Relaxed structures: Mo

Films of Mo with (110) faces were cut to different thicknesses. Each has the bulk's composition, and bare surfaces. The in-plane lattice was held at the bulk's, and all atoms relaxed.

Mo (Im-3m), relaxed in r2SCAN+D3(BJ)-ATM:
{"group": "Im-3m", "cell": {"a": 3.144}, "sites": [["Mo", "2a", 0, 0, 0]]}

The (110) surface of Mo (Im-3m), 6.6 Å film, relaxed in r2SCAN:
3
Lattice="2.7292 0 0 -0.9097 2.5731 0 0 0 17.4276" pbc="T T F"
Mo 0.91 1.287 6.569
Mo 0 0 8.714
Mo 0.91 1.287 10.858

The (110) surface of Mo (Im-3m), 6.6 Å film, relaxed in r2SCAN+D3(BJ)-ATM:
3
Lattice="2.7224 0 0 -0.9075 2.5667 0 0 0 17.4276" pbc="T T F"
Mo 0.907 1.283 6.57
Mo 0 0 8.714
Mo 0.907 1.283 10.858

The (110) surface of Mo (Im-3m), 11.1 Å film, relaxed in r2SCAN:
5
Lattice="2.7292 0 0 -0.9097 2.5731 0 0 0 21.8552" pbc="T T F"
Mo 0.91 1.287 6.571
Mo 0 0 8.686
Mo 0.91 1.287 10.928
Mo 0 0 13.169
Mo 0.91 1.287 15.284

The (110) surface of Mo (Im-3m), 11.1 Å film, relaxed in r2SCAN+D3(BJ)-ATM:
5
Lattice="2.7224 0 0 -0.9075 2.5667 0 0 0 21.8552" pbc="T T F"
Mo 0.907 1.283 6.576
Mo 0 0 8.693
Mo 0.907 1.283 10.928
Mo 0 0 13.162
Mo 0.907 1.283 15.279

The (110) surface of Mo (Im-3m), 15.5 Å film, relaxed in r2SCAN:
7
Lattice="2.7292 0 0 -0.9097 2.5731 0 0 0 26.2828" pbc="T T F"
Mo 0.91 1.287 6.545
Mo 0 0 8.67
Mo 0.91 1.287 10.912
Mo 0 0 13.141
Mo 0.91 1.287 15.371
Mo 0 0 17.612
Mo 0.91 1.287 19.737

The (110) surface of Mo (Im-3m), 15.5 Å film, relaxed in PBEsol:
7
Lattice="2.7113 0 0 -0.9038 2.5563 0 0 0 26.2828" pbc="T T F"
Mo 0.904 1.278 6.587
Mo 0 0 8.701
Mo 0.904 1.278 10.925
Mo 0 0 13.141
Mo 0.904 1.278 15.357
Mo 0 0 17.582
Mo 0.904 1.278 19.695

The (110) surface of Mo (Im-3m), 15.5 Å film, relaxed in r2SCAN+D3(BJ)-ATM:
7
Lattice="2.7224 0 0 -0.9075 2.5667 0 0 0 26.2828" pbc="T T F"
Mo 0.907 1.283 6.557
Mo 0 0 8.682
Mo 0.907 1.283 10.917
Mo 0 0 13.141
Mo 0.907 1.283 15.366
Mo 0 0 17.6
Mo 0.907 1.283 19.726

The (110) surface of Mo (Im-3m), 19.9 Å film, relaxed in r2SCAN:
9
Lattice="2.7292 0 0 -0.9097 2.5731 0 0 0 30.7104" pbc="T T F"
Mo 0.91 1.287 6.53
Mo 0 0 8.653
Mo 0.91 1.287 10.895
Mo 0 0 13.126
Mo 0.91 1.287 15.355
Mo 0 0 17.584
Mo 0.91 1.287 19.815
Mo 0 0 22.057
Mo 0.91 1.287 24.181

The (110) surface of Mo (Im-3m), 19.9 Å film, relaxed in PBEsol:
9
Lattice="2.7113 0 0 -0.9038 2.5563 0 0 0 30.7104" pbc="T T F"
Mo 0.904 1.278 6.585
Mo 0 0 8.699
Mo 0.904 1.278 10.923
Mo 0 0 13.139
Mo 0.904 1.278 15.355
Mo 0 0 17.571
Mo 0.904 1.278 19.787
Mo 0 0 22.011
Mo 0.904 1.278 24.125

The (110) surface of Mo (Im-3m), 19.9 Å film, relaxed in r2SCAN+D3(BJ)-ATM:
9
Lattice="2.7224 0 0 -0.9075 2.5667 0 0 0 30.7104" pbc="T T F"
Mo 0.907 1.283 6.546
Mo 0 0 8.671
Mo 0.907 1.283 10.906
Mo 0 0 13.132
Mo 0.907 1.283 15.355
Mo 0 0 17.579
Mo 0.907 1.283 19.804
Mo 0 0 22.039
Mo 0.907 1.283 24.164
